GaAsO4 (F-43m)

GaAsO4 was derived from AlVO4 (I-4) by replacing Al by Ga, then replacing V by As.

Method
Structure relaxed by r2SCAN in our DFT code. Also run on that structure: the hybrid HSE06 (VASP) and the hybrid r2SCANh+SOC (our DFT code). Relaxed separately: PBEsol (our DFT code).

Computing times, on virtual CPUs of a shared AMD EPYC server
Method | k-points | One run
r2SCAN (our DFT code) | 6×6×6 | 17 s on 1 CPU
PBEsol (our DFT code) | 6×6×6 | 12 s on 1 CPU
r2SCAN+D3(BJ) (our DFT code) | 6×6×6 | 8 s on 1 CPU
TM (VASP) | 6×6×6 | not given
HSE06 (VASP) | 3×3×3 | not given
r2SCANh+SOC (our DFT code) | 3×3×3 | 69 s on 2 CPUs
RPA@r2SCAN (VASP) | n/a | not given
HSE06+BSE (VASP) | 6×6×6 | not given
One run is the wall time to compute the 6-atom cell from scratch, at fixed geometry with those k-points, plus any analysis of its bands, orbitals and charges, which differs between methods. The time of a method with +BSE in its name includes its semilocal bands and screening, but not the run whose gap it borrows. The RPA's time for a cell covers about twenty starts of its program, on the primitive cell and several k-meshes, which count as one run.

A machine-learned potential finds that this structure, once disturbed, distorts and gains at least 131 meV per atom. r2SCANh is a global hybrid on r2SCAN.

Structure
data_GaAsO4
_symmetry_space_group_name_H-M 'F-43m'
_symmetry_Int_Tables_number 216
_cell_length_a 7.975
_cell_length_b 7.975
_cell_length_c 7.975
_cell_angle_alpha 90
_cell_angle_beta 90
_cell_angle_gamma 90
loop_
_atom_site_label
_atom_site_fract_x
_atom_site_fract_y
_atom_site_fract_z
O1 0.1301 0.1301 0.8699
Ga1 0 0 0
As1 0.25 0.25 0.75

Ga has 4 O at 1.80 Å; As has 4 O at 1.66 Å.

Stability
At 0 K, r2SCAN finds it unstable, with imaginary vibration at the zone centre (down to 146i cm⁻¹). The RPA's numerical error is about 5 meV per atom in a crystal with a clear gap and 15 in one without, or at times three times that, so it doesn't resolve smaller differences. In RPA@r2SCAN (VASP), at the r2SCAN geometry, this crystal's formation energy from the elements is −1.605 eV/atom.

Properties
Band gap (eV): r2SCAN gives 3.71, HSE06 gives 4.99, PBEsol gives 2.77, r2SCANh+SOC gives 4.71
Formation energy (eV/atom): r2SCAN gives −1.515, PBEsol gives −1.396
Volume per atom (Å³): r2SCAN gives 21.14, PBEsol gives 21.34
Mean static permittivity: r2SCAN gives 4.9, PBEsol gives 5.7
Bulk modulus (GPa): PBEsol gives 102
Harmonic-mean electron mass (m_e): r2SCAN gives 0.353, PBEsol gives 0.332

In r2SCAN the gap is direct; the valence edge is mainly O p; the conduction edge is mainly Ga s, As s and O s. Excitons were added by the Bethe-Salpeter equation (HSE06+BSE, in VASP), on r2SCAN bands moved rigidly to the gap of HSE06. In tests, such excitons' binding energies lay 10 to 90% above those of published calculations. The ions are held still. In a polar crystal their screening weakens the real binding, at times severalfold if it is well under 1 eV. The equation's k-mesh and limited bands can put its refractive index 5% off, or 10% near the absorption edge. HSE06's gap is often 1 to 3 eV too narrow in a wide-gap crystal, and about 1 eV in a thin film, which puts the excitons too low by as much, and an index up to 15% too high. In HSE06+BSE, the lowest direct exciton's binding energy is 1.42 eV and the mean refractive index at 589 nm is 1.59. The binding energy counts from the smallest direct gap, and that exciton is dark or weak.

Experiment
A sample of this composition has been made, with a cell that fits P3121 (quoted by Labéguerie et al., 2010).